Crystal record: Li2Co3B2 (Pbam)

The starting structure is that of Li2Rh3B2 (Pbam), with Rh replaced by Co.

VASP relaxed the atoms and the lattice in PBE, with PBE PAW potentials (Li_sv, B, Co), a 520 eV cutoff, Gaussian smearing of 0.1 eV and 5×3×10 k-points along the computed cell's own vectors. The spins are collinear and spin–orbit coupling is left out, so no moment has an orbital part. An atom's moment is the part within a sphere round it, so the atoms' moments needn't add up to the cell's.

Computing times, on virtual CPUs of a shared Intel Xeon server
Method | k-points | Work | Runs | Total CPU time
PBE (VASP) | 5×3×10 | 1 cell of 14 atoms, relaxed | 6 | 4.2 h
A total includes any relaxation, mostly from another method's geometry, and further runs for band edges, spin states, other properties or references, whose cells and meshes can differ.

The PBE formation energy is against the pure elements, each relaxed by the same method, and has no fitted corrections. In a test on known compounds, such values lay typically 0.05 eV per atom from measured enthalpies, and over 0.18 in one case of ten. It doesn't show whether the crystal is stable against other compounds.

The crystal is orthorhombic (Pbam). Its 14-atom cell in JSON:
{"lattice_angstrom": [[5.5035, 0.0, 0.0], [0.0, 8.7786, 0.0], [0.0, 0.0, 2.6372]], "species": ["Li", "Li", "Li", "Li", "B", "B", "B", "B", "Co", "Co", "Co", "Co", "Co", "Co"], "fractional": [[0.3388, 0.069, 0.5], [0.6612, 0.931, 0.5], [0.1612, 0.569, 0.5], [0.8388, 0.431, 0.5], [0.0604, 0.8293, 0.5], [0.5604, 0.6707, 0.5], [0.4396, 0.3293, 0.5], [0.9396, 0.1707, 0.5], [0.3298, 0.7778, 0.0], [0.1702, 0.2778, 0.0], [0.5, 0.5, 0.0], [0.6702, 0.2222, 0.0], [0.8298, 0.7222, 0.0], [0.0, 0.0, 0.0]]}

Spin moments in μB, in the same order of atoms:
PBE: 0.00 0.00 0.00 0.00 0.00 0.00 0.00 0.00 0.00 0.00 0.00 0.00 0.00 0.00

Property | Method and value
Net spin moment of the 14-atom cell | PBE gives 0.00 μB
Formation energy | PBE gives −0.233 eV/atom
Volume | PBE gives 9.10 Å³ per atom

In PBE the state given has no atom with a moment of 0.1 μB or more, and no gap or one of under 0.1 eV. Its spins started with sizes of 2.5 μB on Co. The crystal was first relaxed from a start with parallel spins, and two other patterns of signs were then tried at that geometry. Both ended with much the same moments as the first. An order that wasn't tried may lie lower. The relaxation kept the symmetry of the atoms and their starting spins. Any distortions of under 0.02 Å were then averaged out.